Relaxed structures: Na3SbAs2I2

In Na3SbAs2I2, every I atom was replaced by Cl or Br. Each began in the structure of Na3SbAs2I2, and the atoms and the lattice relaxed within its symmetry.

Na3SbAs2Br2 (Fmm2), held on the lattice of Na3SbAs2I2, relaxed in PBEsol (VASP) (doubtful):
{"group": "Fmm2", "cell": {"a": 10.192, "b": 12.909, "c": 7.212}, "sites": [["As", "8d", 0.2181, 0, 0.2132], ["Br", "8c", 0, 0.1996, 0.7366], ["Na", "4a", 0, 0, 0.5416], ["Na", "8b", 0.25, 0.25, 0.4993], ["Sb", "4a", 0, 0, 0.06]]}
